Relaxed structures: NbCo2

In NbCo2, one Co atom in 16 was replaced by Ti or V. All runs used one cell of 24 atoms, in which the atoms and the lattice relaxed.

NbCo2 (Fd-3m), relaxed in BEEF-vdW (VASP):
{"group": "Fd-3m", "origin": 2, "cell": {"a": 6.74}, "sites": [["Co", "16c", 0, 0, 0], ["Nb", "8b", 0.125, 0.125, 0.625]]}

NbCo2 (Fd-3m), relaxed in rSCAN (VASP):
{"group": "Fd-3m", "origin": 2, "cell": {"a": 6.682}, "sites": [["Co", "16c", 0, 0, 0], ["Nb", "8b", 0.125, 0.125, 0.625]]}

Ti substituting for Co in NbCo2 (Fd-3m), 1 in 16, relaxed in r2SCAN (VASP):
{"group": "R-3m", "cell": {"a": 9.547, "c": 11.54}, "sites": [["Co", "9e", 0, 0.5, 0], ["Co", "18g", 0, 0.2491, 0.5], ["Co", "18h", 0.0851, 0.1702, 0.1657], ["Nb", "6c", 0, 0, 0.3766], ["Nb", "18h", 0.0124, 0.5062, 0.3745], ["Ti", "3a", 0, 0, 0]]}

Ti substituting for Co in NbCo2 (Fd-3m), 1 in 16, relaxed in PBEsol (GPAW):
{"group": "R-3m", "cell": {"a": 9.507, "c": 11.507}, "sites": [["Co", "9e", 0, 0.5, 0], ["Co", "18g", 0, 0.2491, 0.5], ["Co", "18h", 0.0848, 0.1696, 0.1661], ["Nb", "6c", 0, 0, 0.3763], ["Nb", "18h", 0.0119, 0.5059, 0.3745], ["Ti", "3a", 0, 0, 0]]}

Ti substituting for Co in NbCo2 (Fd-3m), 1 in 16, relaxed in BEEF-vdW (VASP):
{"group": "R-3m", "cell": {"a": 9.636, "c": 11.656}, "sites": [["Co", "9e", 0, 0.5, 0], ["Co", "18g", 0, 0.2492, 0.5], ["Co", "18h", 0.0849, 0.1698, 0.1657], ["Nb", "6c", 0, 0, 0.3763], ["Nb", "18h", 0.0116, 0.5058, 0.3745], ["Ti", "3a", 0, 0, 0]]}

Ti substituting for Co in NbCo2 (Fd-3m), 1 in 16, relaxed in LDA (Quantum ESPRESSO):
{"group": "R-3m", "cell": {"a": 9.416, "c": 11.393}, "sites": [["Co", "9e", 0, 0.5, 0], ["Co", "18g", 0, 0.2491, 0.5], ["Co", "18h", 0.0849, 0.1697, 0.166], ["Nb", "6c", 0, 0, 0.3761], ["Nb", "18h", 0.0119, 0.506, 0.3745], ["Ti", "3a", 0, 0, 0]]}

Ti substituting for Co in NbCo2 (Fd-3m), 1 in 16, relaxed in rSCAN (VASP):
{"group": "R-3m", "cell": {"a": 9.56, "c": 11.554}, "sites": [["Co", "9e", 0, 0.5, 0], ["Co", "18g", 0, 0.2491, 0.5], ["Co", "18h", 0.0851, 0.1702, 0.1655], ["Nb", "6c", 0, 0, 0.3765], ["Nb", "18h", 0.0122, 0.5061, 0.3745], ["Ti", "3a", 0, 0, 0]]}

V substituting for Co in NbCo2 (Fd-3m), 1 in 16, relaxed in r2SCAN (VASP):
{"group": "R-3m", "cell": {"a": 9.519, "c": 11.508}, "sites": [["Co", "9e", 0, 0.5, 0], ["Co", "18g", 0, 0.2488, 0.5], ["Co", "18h", 0.0848, 0.1695, 0.1624], ["Nb", "6c", 0, 0, 0.3753], ["Nb", "18h", 0.0101, 0.505, 0.3746], ["V", "3a", 0, 0, 0]]}

V substituting for Co in NbCo2 (Fd-3m), 1 in 16, relaxed in PBEsol (GPAW):
{"group": "R-3m", "cell": {"a": 9.48, "c": 11.48}, "sites": [["Co", "9e", 0, 0.5, 0], ["Co", "18g", 0, 0.2488, 0.5], ["Co", "18h", 0.0845, 0.169, 0.1631], ["Nb", "6c", 0, 0, 0.3752], ["Nb", "18h", 0.0095, 0.5048, 0.3746], ["V", "3a", 0, 0, 0]]}

V substituting for Co in NbCo2 (Fd-3m), 1 in 16, relaxed in BEEF-vdW (VASP):
{"group": "R-3m", "cell": {"a": 9.607, "c": 11.628}, "sites": [["Co", "9e", 0, 0.5, 0], ["Co", "18g", 0, 0.249, 0.5], ["Co", "18h", 0.0846, 0.1691, 0.1628], ["Nb", "6c", 0, 0, 0.3751], ["Nb", "18h", 0.0093, 0.5047, 0.3746], ["V", "3a", 0, 0, 0]]}

V substituting for Co in NbCo2 (Fd-3m), 1 in 16, relaxed in LDA (Quantum ESPRESSO):
{"group": "R-3m", "cell": {"a": 9.391, "c": 11.364}, "sites": [["Co", "9e", 0, 0.5, 0], ["Co", "18g", 0, 0.2489, 0.5], ["Co", "18h", 0.0846, 0.1691, 0.1631], ["Nb", "6c", 0, 0, 0.3751], ["Nb", "18h", 0.0097, 0.5048, 0.3747], ["V", "3a", 0, 0, 0]]}

V substituting for Co in NbCo2 (Fd-3m), 1 in 16, relaxed in rSCAN (VASP):
{"group": "R-3m", "cell": {"a": 9.532, "c": 11.521}, "sites": [["Co", "9e", 0, 0.5, 0], ["Co", "18g", 0, 0.2488, 0.5], ["Co", "18h", 0.0848, 0.1696, 0.1621], ["Nb", "6c", 0, 0, 0.3752], ["Nb", "18h", 0.0102, 0.5051, 0.3746], ["V", "3a", 0, 0, 0]]}
